Cubic Ag2HgSi from first principles

Ag2HgSi was built from Na2HgSn (F-43m) by replacing Na by Ag, then replacing Sn by Si.

Method
VASP relaxed the cell in PBEsol, with PBE PAW potentials (Si, Ag, Hg), a 500 eV cutoff, Gaussian smearing of 0.1 eV. A copy was also relaxed with the machine-learned potential PET-MAD-S 1.6 and revPBE (GPAW).

Computing times, on virtual CPUs of a shared server
Method | k-points | One run
PBEsol (VASP) | 9×9×9 | not given
revPBE (GPAW) | 9×9×9 | 52 s on 2 CPUs
revTPSS (VASP) | 9×9×9 | not given
PET-MAD-S 1.6 | n/a | under 1 s on 1 CPU
One run is the wall time to compute the 4-atom cell from scratch, at fixed geometry with those k-points, plus any analysis of its bands, orbitals and charges, which differs between methods.

A machine-learned potential finds that this structure, once disturbed, distorts and gains at least 85 meV per atom. The density of states is a broadened average over interpolated bands, and can be 20% or more from the value at the Fermi level itself. PBEsol: This metal's phonons change too much with the k-mesh or smearing to give. The Fermi velocity is from interpolated bands, which at times puts it 10 to 20% too low.

Properties
Property | PBEsol | PET-MAD-S 1.6 | revPBE
Formation energy (eV/atom) | 0.288 | 0.424 | n/a
Volume per atom (Å³) | 17.84 | 18.58 | 19.54
Density of states at E_F (states/eV per atom) | 0.47 | n/a | 0.48
Mean Fermi velocity (10⁵ m/s) | 7.5 | n/a | 7.5

It has no band gap in PBEsol.

Stability
At 0 K, PET-MAD-S 1.6 finds it unstable, with imaginary vibration at the zone centre (down to 95i cm⁻¹). In PBEsol it is unstable against its elements.

Structure
The crystal is cubic (F-43m). Its primitive cell in JSON:
{"lattice_angstrom": [[0.0, 3.2923, 3.2923], [3.2923, 0.0, 3.2923], [3.2923, 3.2923, 0.0]], "species": ["Ag", "Ag", "Si", "Hg"], "fractional": [[0.75, 0.75, 0.75], [0.5, 0.5, 0.5], [0.0, 0.0, 0.0], [0.25, 0.25, 0.25]]}